Relaxed structures: GaAl3P3Sb

In GaAl3P3Sb, every Sb atom was replaced by As or Bi. Each began in the structure of GaAl3P3Sb, and the atoms and the lattice relaxed within its symmetry.

GaAl3P3Sb (R3m), relaxed in PBEsol (our DFT code):
{"group": "R3m", "cell": {"a": 7.966, "c": 9.747}, "sites": [["Al", "9b", 0.0191, 0.5096, 0.4962], ["Ga", "3a", 0, 0, 0.5105], ["P", "9b", 0.001, 0.5005, 0.2508], ["Sb", "3a", 0, 0, 0.2483]]}

GaAl3P3Sb (R3m), relaxed in r2SCAN (our DFT code):
{"group": "R3m", "cell": {"a": 7.985, "c": 9.769}, "sites": [["Al", "9b", 0.0185, 0.5093, 0.4962], ["Ga", "3a", 0, 0, 0.5106], ["P", "9b", 0.0004, 0.5002, 0.2508], ["Sb", "3a", 0, 0, 0.2486]]}

GaAl3P3Sb (R3m), relaxed in LDA (GPAW):
{"group": "R3m", "cell": {"a": 7.919, "c": 9.68}, "sites": [["Al", "9b", 0.0187, 0.5094, 0.4964], ["Ga", "3a", 0, 0, 0.5097], ["P", "9b", 0, 0.5, 0.251], ["Sb", "3a", 0, 0, 0.2481]]}

GaAl3P3Sb (R3m), relaxed in TPSS (VASP):
{"group": "R3m", "cell": {"a": 8.018, "c": 9.798}, "sites": [["Al", "9b", 0.0193, 0.5096, 0.4963], ["Ga", "3a", 0, 0, 0.5101], ["P", "9b", 0.1667, 0.3334, 0.5843], ["Sb", "3a", 0, 0, 0.248]]}

GaAl3P3Sb (R3m), relaxed in HISS+SOC (our DFT code):
{"group": "R3m", "cell": {"a": 7.949, "c": 9.73}, "sites": [["Al", "9b", 0.0181, 0.5091, 0.4961], ["Ga", "3a", 0, 0, 0.5108], ["P", "9b", 0.0007, 0.5003, 0.2506], ["Sb", "3a", 0, 0, 0.2491]]}

GaAl3P3As (R3m), relaxed in HSE06 (our DFT code):
{"group": "R3m", "cell": {"a": 7.814, "c": 9.568}, "sites": [["Al", "9b", 0.0059, 0.503, 0.4988], ["As", "3a", 0, 0, 0.2491], ["Ga", "3a", 0, 0, 0.5036], ["P", "9b", 0.1668, 0.3336, 0.5837]]}

GaAl3P3As (R3m), relaxed in PBEsol (our DFT code):
{"group": "R3m", "cell": {"a": 7.798, "c": 9.55}, "sites": [["Al", "9b", 0.0061, 0.5031, 0.4988], ["As", "3a", 0, 0, 0.2493], ["Ga", "3a", 0, 0, 0.5036], ["P", "9b", 0.0004, 0.5002, 0.2502]]}

GaAl3P3As (R3m), relaxed in r2SCAN (our DFT code):
{"group": "R3m", "cell": {"a": 7.81, "c": 9.565}, "sites": [["Al", "9b", 0.0057, 0.5029, 0.4988], ["As", "3a", 0, 0, 0.2493], ["Ga", "3a", 0, 0, 0.5035], ["P", "9b", 0, 0.5, 0.2503]]}

GaAl3P3As (R3m), relaxed in LDA (GPAW):
{"group": "R3m", "cell": {"a": 7.759, "c": 9.498}, "sites": [["Al", "9b", 0.0061, 0.503, 0.4989], ["As", "3a", 0, 0, 0.2487], ["Ga", "3a", 0, 0, 0.5032], ["P", "9b", 0.167, 0.334, 0.5839]]}

GaAl3P3As (R3m), relaxed in TPSS (VASP):
{"group": "R3m", "cell": {"a": 7.84, "c": 9.598}, "sites": [["Al", "9b", 0.0064, 0.5032, 0.4988], ["As", "3a", 0, 0, 0.2487], ["Ga", "3a", 0, 0, 0.5033], ["P", "9b", 0.1669, 0.3338, 0.5839]]}

GaAl3P3As (R3m), relaxed in HISS+SOC (our DFT code):
{"group": "R3m", "cell": {"a": 7.78, "c": 9.528}, "sites": [["Al", "9b", 0.0057, 0.5029, 0.4988], ["As", "3a", 0, 0, 0.2495], ["Ga", "3a", 0, 0, 0.5036], ["P", "9b", 0.0003, 0.5001, 0.2502]]}

GaAl3P3Bi (R3m), relaxed in PBEsol (our DFT code):
{"group": "R3m", "cell": {"a": 8.029, "c": 9.801}, "sites": [["Al", "9b", 0.024, 0.512, 0.4958], ["Bi", "3a", 0, 0, 0.2463], ["Ga", "3a", 0, 0, 0.5127], ["P", "9b", 0.0012, 0.5006, 0.2512]]}

GaAl3P3Bi (R3m), relaxed in r2SCAN (our DFT code):
{"group": "R3m", "cell": {"a": 8.045, "c": 9.83}, "sites": [["Al", "9b", 0.0227, 0.5113, 0.4957], ["Bi", "3a", 0, 0, 0.2472], ["Ga", "3a", 0, 0, 0.5127], ["P", "9b", 0.0005, 0.5002, 0.2511]]}

GaAl3P3Bi (R3m), relaxed in LDA (GPAW):
{"group": "R3m", "cell": {"a": 7.981, "c": 9.734}, "sites": [["Al", "9b", 0.0234, 0.5117, 0.496], ["Bi", "3a", 0, 0, 0.2464], ["Ga", "3a", 0, 0, 0.5117], ["P", "9b", 0.0003, 0.5001, 0.2513]]}

GaAl3P3Bi (R3m), relaxed in TPSS (VASP):
{"group": "R3m", "cell": {"a": 8.077, "c": 9.855}, "sites": [["Al", "9b", 0.023, 0.5115, 0.4955], ["Bi", "3a", 0, 0, 0.2471], ["Ga", "3a", 0, 0, 0.5135], ["P", "9b", 0.1669, 0.3339, 0.5844]]}

GaAl3P3Bi (R3m), relaxed in HISS+SOC (our DFT code):
{"group": "R3m", "cell": {"a": 7.999, "c": 9.786}, "sites": [["Al", "9b", 0.0218, 0.5109, 0.4956], ["Bi", "3a", 0, 0, 0.2478], ["Ga", "3a", 0, 0, 0.5127], ["P", "9b", 0.0008, 0.5004, 0.2509]]}

GaAl3P3As (R3m), held on the lattice of GaAl3P3Sb, relaxed in HSE06 (our DFT code):
{"group": "R3m", "cell": {"a": 7.984, "c": 9.768}, "sites": [["Al", "9b", 0.0058, 0.5029, 0.4988], ["As", "3a", 0, 0, 0.249], ["Ga", "3a", 0, 0, 0.5036], ["P", "9b", 0.167, 0.3339, 0.5837]]}

GaAl3P3As (R3m), held on the lattice of GaAl3P3Sb, relaxed in PBEsol (our DFT code):
{"group": "R3m", "cell": {"a": 7.966, "c": 9.747}, "sites": [["Al", "9b", 0.0059, 0.5029, 0.4988], ["As", "3a", 0, 0, 0.2493], ["Ga", "3a", 0, 0, 0.5036], ["P", "9b", 0.0001, 0.5, 0.2502]]}

GaAl3P3As (R3m), held on the lattice of GaAl3P3Sb, relaxed in r2SCAN (our DFT code):
{"group": "R3m", "cell": {"a": 7.986, "c": 9.769}, "sites": [["Al", "9b", 0.0056, 0.5028, 0.4988], ["As", "3a", 0, 0, 0.2492], ["Ga", "3a", 0, 0, 0.5035], ["P", "9b", 0.1668, 0.3337, 0.5836]]}

GaAl3P3As (R3m), held on the lattice of GaAl3P3Sb, relaxed in LDA (GPAW):
{"group": "R3m", "cell": {"a": 7.919, "c": 9.681}, "sites": [["Al", "9b", 0.0059, 0.5029, 0.4989], ["As", "3a", 0, 0, 0.2488], ["Ga", "3a", 0, 0, 0.5032], ["P", "9b", 0.167, 0.334, 0.5837]]}

GaAl3P3As (R3m), held on the lattice of GaAl3P3Sb, relaxed in TPSS (VASP):
{"group": "R3m", "cell": {"a": 8.018, "c": 9.798}, "sites": [["Al", "9b", 0.0058, 0.5029, 0.4987], ["As", "3a", 0, 0, 0.2489], ["Ga", "3a", 0, 0, 0.5041], ["P", "9b", 0.1673, 0.3346, 0.5836]]}

GaAl3P3As (R3m), held on the lattice of GaAl3P3Sb, relaxed in HISS+SOC (our DFT code):
{"group": "R3m", "cell": {"a": 7.949, "c": 9.73}, "sites": [["Al", "9b", 0.0056, 0.5028, 0.4988], ["As", "3a", 0, 0, 0.2496], ["Ga", "3a", 0, 0, 0.5035], ["P", "9b", 0.0001, 0.5, 0.2502]]}
